Crystal record: NbIr2 (Cmcm)

NbIr2 was modelled from CrIr2 (Cmcm) by replacing Cr by Nb.

Structure relaxed by r2SCAN in our DFT code. Also run on that structure: the hybrid HSE06 (our DFT code) and the hybrid HISS (our DFT code). Relaxed separately: the machine-learned potential SevenNet-0.

Computing times, on virtual CPUs of a shared Intel Xeon server
Method | k-points | One run
r2SCAN (our DFT code) | 15×10×15 | 3 min on 2 CPUs
r2SCAN (VASP) | 15×10×15 | not given
MS1 (VASP) | 15×10×15 | not given
r2SCAN (our DFT code, second run) | 15×10×15 | 3 min on 1 CPU
HSE06 (our DFT code) | 12×8×12 | 67 s on 16 CPUs
HISS (our DFT code) | 12×8×12 | 65 s on 16 CPUs
SevenNet-0 | n/a | under 1 s on 1 CPU
One run is the wall time to compute the 6-atom cell from scratch, at fixed geometry with those k-points, plus any analysis of its bands, orbitals and charges, which differs between methods.

HSE06 tends to make a metal's bands too wide and its moments too large, so a GGA is often nearer to measurement. HISS tends to make a metal's bands too wide and its moments too large, so a GGA is often nearer to measurement. HISS is a doubly range-separated hybrid on PBE, with exact exchange only at middle range. The density of states is a broadened average over interpolated bands, and can be 20% or more from the value at the Fermi level itself.

data_NbIr2
_symmetry_space_group_name_H-M 'Cmcm'
_symmetry_Int_Tables_number 63
_cell_length_a 2.828
_cell_length_b 14.476
_cell_length_c 4.472
_cell_angle_alpha 90
_cell_angle_beta 90
_cell_angle_gamma 90
loop_
_atom_site_label
_atom_site_fract_x
_atom_site_fract_y
_atom_site_fract_z
Nb1 0 0.1085 0.75
Ir1 0 0.5596 0.25
Ir2 0 0.2269 0.25

Formation energy (eV/atom): r2SCAN gives −0.509, SevenNet-0 gives −0.534
Volume per atom (Å³): r2SCAN gives 15.26, SevenNet-0 gives 15.66
Bulk modulus (GPa): SevenNet-0 gives 284
Density of states at E_F (states/eV per atom): r2SCAN gives 0.82, HSE06 gives 0.65, HISS gives 0.60

It has no band gap in r2SCAN, and the states at the Fermi level are mainly Ir d and Nb d. It has none in HSE06 or HISS either.

At 0 K, SevenNet-0 finds no imaginary vibration in a supercell of 48 atoms.